Crystal record: CoNiSi2Ge2 (R-3m)

This crystal was built from CoNiSi4 (R-3m; itself made from NiSi2 by substitution) by making a 4 + 4 superlattice of Si and Ge (0001) planes ({111} on the underlying cubic axes).

Structure relaxed by PBEsol in a DFT program. Relaxed separately: the machine-learned potential MACE-MPA-0 and r2SCAN.

Computing times, on virtual CPUs of a shared Intel Xeon (Granite Rapids) server
Method | k-points | One run
PBEsol | 7×7×7 | 1.7 min on 1 CPU
r2SCAN | 7×7×7 | 91 s on 1 CPU
MACE-MPA-0 | n/a | under 1 s on 1 CPU
One run is the wall time to compute the 12-atom cell from scratch, at fixed geometry with those k-points, plus any analysis of its bands, orbitals and charges, which differs between methods.

The density of states is a broadened average over interpolated bands, and can be 20% or more from the value at the Fermi level itself. The properties listed below are for a state with no moment on Co or Ni.

Property | Method and value
Formation energy (eV/atom) | PBEsol gives −0.371, MACE-MPA-0 gives −0.291, r2SCAN gives −0.228
Volume per atom (Å³) | PBEsol gives 13.72, MACE-MPA-0 gives 14.32, r2SCAN gives 13.74
Bulk modulus (GPa) | MACE-MPA-0 gives 148
Density of states within 0.4 eV of E_F (states/eV per atom) | PBEsol gives 0.27, r2SCAN gives 0.23

It has no band gap in PBEsol.

At 0 K, MACE-MPA-0 finds no imaginary vibration in a supercell of 48 atoms.

The crystal is trigonal (R-3m). Its primitive cell in extended XYZ format, in Å:
12
Lattice="1.9321 -3.3465 0 -3.8642 0 0 -1.9321 1.1155 -12.7331" pbc="T T T"
Ge -3.864 0 -11.994
Ge 0 -2.231 -10.373
Ge -1.932 -1.115 -8.727
Ge -3.864 0 -7.106
Si 0 -2.231 -5.445
Si -1.932 -1.115 -3.888
Si -3.864 0 -2.478
Si 0 -2.231 -0.921
Co -3.864 0 -9.55
Co 0 -2.231 -3.183
Ni -3.864 0 -0.149
Ni -1.932 -1.115 -6.218